Crystal record: SnPt4S7Se3 (P3m1)

The starting structure is that of PtS2 (P-3m1), with 3/10 of the S replaced by Se and 1/5 of the Pt replaced by Sn in one ordered arrangement.

Method
We optimised the atoms and lattice with plane-wave r2SCAN+D3(BJ) in VASP, keeping the symmetry. We then ran the hybrid HSE06+D3(BJ) (VASP) on the result. For comparison we relaxed it with rev-vdW-DF2 (VASP).

Computing times, on virtual CPUs of a shared Intel Xeon server
Method | k-points | One run
r2SCAN+D3(BJ) (VASP) | 11×11×2 | not given
r2SCAN+D3(BJ) (GPAW) | 11×11×2 | 5.7 min on 8 CPUs
rev-vdW-DF2 (VASP) | 11×11×2 | not given
OFR2 (VASP) | 11×11×2 | not given
HSE06+D3(BJ) (VASP) | 10×10×2 | not given
One run is the wall time to compute the 15-atom cell from scratch, at fixed geometry with those k-points, plus any analysis of its bands, orbitals and charges, which differs between methods. HSE06+D3(BJ) (VASP) takes its exact exchange from every second k-point along each axis.

Spin-orbit coupling is left out of the properties listed below, though the crystal holds Pt. The formation energy's elemental references include the S8 molecule. The density of states is a broadened average over interpolated bands, and can be 20% or more from the value at the Fermi level itself.

Properties
Property | r2SCAN+D3(BJ) | HSE06+D3(BJ) | rev-vdW-DF2
Band gap (eV) | 0.12 | 0.35 | 0.00
Formation energy (eV/atom) | −0.477 | n/a | −0.433
Volume per atom (Å³) | 20.10 | n/a | 19.84
Density of states within 0.4 eV of E_F (states/eV per atom) | n/a | n/a | 0.14

Structure
data_SnPt4S7Se3
_symmetry_space_group_name_H-M 'P3m1'
_symmetry_Int_Tables_number 156
_cell_length_a 3.621
_cell_length_b 3.621
_cell_length_c 26.555
_cell_angle_alpha 90
_cell_angle_beta 90
_cell_angle_gamma 120
loop_
_atom_site_label
_atom_site_fract_x
_atom_site_fract_y
_atom_site_fract_z
S1 0.3333 0.6667 0.0623
S2 0.6667 0.3333 0.352
S3 0.3333 0.6667 0.2588
S4 0.6667 0.3333 0.5356
S5 0.3333 0.6667 0.4412
S6 0.3333 0.6667 0.625
S7 0.3333 0.6667 0.8539
Se1 0.6667 0.3333 0.1632
Se2 0.6667 0.3333 0.7364
Se3 0.6667 0.3333 0.9664
Sn1 0 0 0.7978
Pt1 0 0 0.017
Pt2 0 0 0.2135
Pt3 0 0 0.3966
Pt4 0 0 0.5801